Relaxed structures: CrAl2

One point defect at a time was put into CrAl2: Al vacancy (next to 10 Al and 4 Cr); Cr vacancy. The perfect cell has 48 atoms. Its lattice was held, and the atoms relaxed.

CrAl2 (Cmcm), spin-polarized, relaxed in r2SCAN+rVV10:
{"group": "Cmcm", "cell": {"a": 3.133, "b": 13.0, "c": 4.136}, "sites": [["Al", "4c", 0, 0.246, 0.25], ["Al", "4c", 0, 0.4304, 0.75], ["Cr", "4c", 0, 0.0936, 0.75]]}

A neutral Al vacancy (next to 10 Al and 4 Cr) in CrAl2 (Cmcm), 48-atom cell, spin-polarized, relaxed in r2SCAN:
{"group": "Fmm2", "cell": {"a": 8.285, "b": 12.561, "c": 26.044}, "sites": [["Al", "4a", 0, 0, 0.4097], ["Al", "4a", 0, 0, 0.7487], ["Al", "4a", 0, 0, 0.9116], ["Al", "8b", 0.25, 0.25, 0.0016], ["Al", "8b", 0.25, 0.25, 0.3374], ["Al", "8c", 0, 0.1192, 0.1639], ["Al", "8c", 0, 0.1251, 0.9988], ["Al", "8c", 0, 0.1254, 0.4982], ["Al", "8c", 0, 0.1277, 0.6591], ["Al", "8c", 0, 0.2363, 0.7501], ["Al", "8c", 0, 0.2498, 0.41], ["Al", "8d", 0.2482, 0, 0.3403], ["Al", "8d", 0.2495, 0, 0.5016], ["Al", "16e", 0.2201, 0.1119, 0.2502], ["Al", "16e", 0.2498, 0.1259, 0.5896], ["Cr", "4a", 0, 0, 0.079], ["Cr", "4a", 0, 0, 0.5777], ["Cr", "8b", 0.25, 0.25, 0.1719], ["Cr", "8c", 0, 0.1222, 0.8311], ["Cr", "8c", 0, 0.1266, 0.3288], ["Cr", "8c", 0, 0.2482, 0.0787], ["Cr", "8d", 0.2394, 0, 0.6681], ["Cr", "16e", 0.2499, 0.1255, 0.9217]]}

A neutral Al vacancy (next to 10 Al and 4 Cr) in CrAl2 (Cmcm), 48-atom cell, spin-polarized, relaxed in PBEsol:
{"group": "Fmm2", "cell": {"a": 8.163, "b": 12.499, "c": 26.033}, "sites": [["Al", "4a", 0, 0, 0.4091], ["Al", "4a", 0, 0, 0.7488], ["Al", "4a", 0, 0, 0.9105], ["Al", "8b", 0.25, 0.25, 0.0018], ["Al", "8b", 0.25, 0.25, 0.3386], ["Al", "8c", 0, 0.1187, 0.1622], ["Al", "8c", 0, 0.1248, 0.9984], ["Al", "8c", 0, 0.1254, 0.4983], ["Al", "8c", 0, 0.1296, 0.6578], ["Al", "8c", 0, 0.2343, 0.7503], ["Al", "8c", 0, 0.2499, 0.909], ["Al", "8d", 0.2478, 0, 0.3415], ["Al", "8d", 0.2494, 0, 0.5018], ["Al", "16e", 0.2153, 0.1111, 0.2499], ["Al", "16e", 0.2499, 0.1262, 0.5907], ["Cr", "4a", 0, 0, 0.0778], ["Cr", "4a", 0, 0, 0.5772], ["Cr", "8b", 0.25, 0.25, 0.1731], ["Cr", "8c", 0, 0.1216, 0.8304], ["Cr", "8c", 0, 0.1269, 0.3281], ["Cr", "8c", 0, 0.2475, 0.0775], ["Cr", "8d", 0.2363, 0, 0.6689], ["Cr", "16e", 0.2499, 0.1255, 0.4228]]}

A neutral Al vacancy (next to 10 Al and 4 Cr) in CrAl2 (Cmcm), 48-atom cell, spin-polarized, relaxed in r2SCAN+rVV10:
{"group": "Fmm2", "cell": {"a": 8.272, "b": 12.532, "c": 26.0}, "sites": [["Al", "4a", 0, 0, 0.4097], ["Al", "4a", 0, 0, 0.7488], ["Al", "4a", 0, 0, 0.9117], ["Al", "8b", 0.25, 0.25, 0.0016], ["Al", "8b", 0.25, 0.25, 0.3373], ["Al", "8c", 0, 0.1194, 0.164], ["Al", "8c", 0, 0.1251, 0.9989], ["Al", "8c", 0, 0.1254, 0.4983], ["Al", "8c", 0, 0.1276, 0.6591], ["Al", "8c", 0, 0.2361, 0.7501], ["Al", "8c", 0, 0.2497, 0.41], ["Al", "8d", 0.2482, 0, 0.3404], ["Al", "8d", 0.2495, 0, 0.5016], ["Al", "16e", 0.2198, 0.1118, 0.2501], ["Al", "16e", 0.2499, 0.126, 0.5896], ["Cr", "4a", 0, 0, 0.0791], ["Cr", "4a", 0, 0, 0.5778], ["Cr", "8b", 0.25, 0.25, 0.1719], ["Cr", "8c", 0, 0.1222, 0.8312], ["Cr", "8c", 0, 0.1265, 0.3288], ["Cr", "8c", 0, 0.2482, 0.0787], ["Cr", "8d", 0.2397, 0, 0.6681], ["Cr", "16e", 0.2498, 0.1256, 0.9217]]}

A neutral Cr vacancy in CrAl2 (Cmcm), 48-atom cell, spin-polarized, relaxed in r2SCAN:
{"group": "Fmm2", "cell": {"a": 8.285, "b": 12.561, "c": 26.044}, "sites": [["Al", "4a", 0, 0, 0.1231], ["Al", "4a", 0, 0, 0.2864], ["Al", "4a", 0, 0, 0.6222], ["Al", "4a", 0, 0, 0.7853], ["Al", "8b", 0.25, 0.25, 0.2147], ["Al", "8b", 0.25, 0.25, 0.3788], ["Al", "8c", 0, 0.1173, 0.3807], ["Al", "8c", 0, 0.1197, 0.5324], ["Al", "8c", 0, 0.1248, 0.0345], ["Al", "8c", 0, 0.1284, 0.8728], ["Al", "8c", 0, 0.2466, 0.2859], ["Al", "8c", 0, 0.2483, 0.6222], ["Al", "8d", 0.2409, 0, 0.8734], ["Al", "8d", 0.249, 0, 0.2151], ["Al", "16e", 0.2435, 0.1187, 0.4644], ["Al", "16e", 0.2486, 0.1253, 0.1268], ["Cr", "4a", 0, 0, 0.9526], ["Cr", "8b", 0.25, 0.25, 0.0455], ["Cr", "8c", 0, 0.1248, 0.7034], ["Cr", "8c", 0, 0.1252, 0.2034], ["Cr", "8c", 0, 0.2444, 0.9539], ["Cr", "8d", 0.2445, 0, 0.0479], ["Cr", "16e", 0.2478, 0.1265, 0.7961]]}

A neutral Cr vacancy in CrAl2 (Cmcm), 48-atom cell, spin-polarized, relaxed in PBEsol:
{"group": "Fmm2", "cell": {"a": 8.163, "b": 12.499, "c": 26.033}, "sites": [["Al", "4a", 0, 0, 0.1225], ["Al", "4a", 0, 0, 0.2846], ["Al", "4a", 0, 0, 0.6224], ["Al", "4a", 0, 0, 0.7841], ["Al", "8b", 0.25, 0.25, 0.2164], ["Al", "8b", 0.25, 0.25, 0.3793], ["Al", "8c", 0, 0.1191, 0.379], ["Al", "8c", 0, 0.1206, 0.5323], ["Al", "8c", 0, 0.1249, 0.0325], ["Al", "8c", 0, 0.1292, 0.8721], ["Al", "8c", 0, 0.2478, 0.284], ["Al", "8c", 0, 0.2493, 0.6221], ["Al", "8d", 0.2389, 0, 0.8734], ["Al", "8d", 0.2494, 0, 0.2168], ["Al", "16e", 0.2449, 0.119, 0.4657], ["Al", "16e", 0.2494, 0.1252, 0.1273], ["Cr", "4a", 0, 0, 0.9507], ["Cr", "8b", 0.25, 0.25, 0.0465], ["Cr", "8c", 0, 0.1248, 0.7022], ["Cr", "8c", 0, 0.1251, 0.2018], ["Cr", "8c", 0, 0.2453, 0.9526], ["Cr", "8d", 0.2445, 0, 0.0492], ["Cr", "16e", 0.2487, 0.1267, 0.7979]]}

A neutral Cr vacancy in CrAl2 (Cmcm), 48-atom cell, spin-polarized, relaxed in r2SCAN+rVV10:
{"group": "Fmm2", "cell": {"a": 8.272, "b": 12.532, "c": 26.0}, "sites": [["Al", "4a", 0, 0, 0.1231], ["Al", "4a", 0, 0, 0.2865], ["Al", "4a", 0, 0, 0.6223], ["Al", "4a", 0, 0, 0.7853], ["Al", "8b", 0.25, 0.25, 0.2147], ["Al", "8b", 0.25, 0.25, 0.3787], ["Al", "8c", 0, 0.1172, 0.3807], ["Al", "8c", 0, 0.1196, 0.5324], ["Al", "8c", 0, 0.1249, 0.0345], ["Al", "8c", 0, 0.1284, 0.8728], ["Al", "8c", 0, 0.2467, 0.2859], ["Al", "8c", 0, 0.2483, 0.6222], ["Al", "8d", 0.2409, 0, 0.8734], ["Al", "8d", 0.249, 0, 0.2151], ["Al", "16e", 0.2434, 0.1187, 0.4644], ["Al", "16e", 0.2487, 0.1254, 0.1268], ["Cr", "4a", 0, 0, 0.9526], ["Cr", "8b", 0.25, 0.25, 0.0454], ["Cr", "8c", 0, 0.1248, 0.7034], ["Cr", "8c", 0, 0.1252, 0.2034], ["Cr", "8c", 0, 0.2443, 0.9539], ["Cr", "8d", 0.2444, 0, 0.0479], ["Cr", "16e", 0.2478, 0.1265, 0.7961]]}
